Cr6Ir7In8Al8 (Fmm2)

The starting structure is that of Hf6Ir7Al16 (Fm-3m), with Hf replaced by Cr, and the Al on one of its sites replaced by In.

Method
VASP relaxed the atoms and the lattice in PBE, with PBE PAW potentials (Al, Cr_pv, In_d, Ir), a 520 eV cutoff, Gaussian smearing of 0.1 eV and 4×4×4 k-points along the computed cell's own vectors. The spins are collinear and spin–orbit coupling is left out, so no moment has an orbital part. An atom's moment is the part within a sphere round it, so the atoms' moments needn't add up to the cell's. In a test, such moments on V to Ni lay typically 0.2 to 0.4 μB from measured ordered moments. In a test, a search of spin orders like the one below ended with antiparallel spins for three in four known antiferromagnets, and with parallel ones for seven in eight ferromagnets.

Computing times, on virtual CPUs of a shared server
Method | k-points | Work | Runs | Total CPU time
PBE (VASP) | 4×4×4 | 1 cell of 29 atoms, relaxed | 15 | 25 h
A total includes any relaxation, mostly from another method's geometry, and further runs for band edges, spin states, other properties or references, whose cells and meshes can differ.

The relaxed crystal lies within 0.1 Å of the higher symmetry I-42m. In a test of crystals so near a higher symmetry, about one in twenty had stopped over 1 meV per atom short of its minimum. The PBE formation energy is against the pure elements, each relaxed by the same method, and has no fitted corrections. In a test on known compounds, such values lay typically 0.05 eV per atom from measured enthalpies, and over 0.18 in one case of ten. It doesn't show whether the crystal is stable against other compounds.

Structure
The crystal is orthorhombic (Fmm2). Its 29-atom cell in extended XYZ format, in Å:
29
Lattice="0 6.2979 6.3612 6.3596 0 6.3612 6.3596 6.2979 0" pbc="T T T"
Al 4.238 4.399 4.661
Al 8.057 8.195 8.482
Al 8.057 8.195 4.24
Al 8.481 4.399 8.062
Al 4.238 4.399 8.062
Al 4.662 8.195 4.24
Al 4.662 8.195 8.482
Al 8.481 4.399 4.661
Cr 4.641 6.59 6.361
Cr 8.078 6.59 6.361
Cr 6.36 4.103 6.361
Cr 6.36 8.493 6.361
Cr 6.36 6.001 4.663
Cr 6.36 6.001 8.06
In 1.676 1.543 1.472
In 11.248 11.055 11.046
In 4.889 4.757 1.676
In 4.683 1.543 4.889
In 8.036 7.841 11.25
In 7.83 11.055 8.037
In 1.471 4.757 4.685
In 11.043 7.841 7.834
Ir 6.36 3.34 9.135
Ir 6.36 3.34 3.587
Ir 3.18 0 3.181
Ir 9.539 6.298 9.542
Ir 3.589 9.256 6.361
Ir 9.13 9.256 6.361
Ir 6.36 0.003 6.361

Spin moments in μB, in the same order of atoms:
PBE: 0.01 −0.01 −0.01 0.01 0.01 −0.01 −0.01 0.01 −2.78 −2.78 −2.90 2.92 2.78 2.78 0.00 0.00 0.00 0.00 0.00 0.00 0.00 0.00 0.03 0.03 0.00 0.00 −0.03 −0.03 0.00

Results
Net spin moment of the 29-atom cell: PBE gives 0.01 μB
Formation energy: PBE gives −0.151 eV/atom
Volume: PBE gives 17.57 Å³ per atom

In PBE the state given has antiparallel spins that cancel, and no gap or one of under 0.1 eV. Its spins started with sizes of 3 μB on Cr. The crystal was first relaxed from a start with parallel spins, and two other patterns of signs were then tried at that geometry. The lower lay 182 meV per atom of Cr below the first state, so it was relaxed in its turn and is the one given. The first had parallel spins, with a net moment of 18.64 μB for this cell. An order that wasn't tried may lie lower. The relaxation kept the symmetry of the atoms and their starting spins. Any distortions of under 0.02 Å were then averaged out. The crystal started in the space group Fm-3m and ended in Fmm2. That change may belong to this one state at 0 K, and need not be seen in a sample.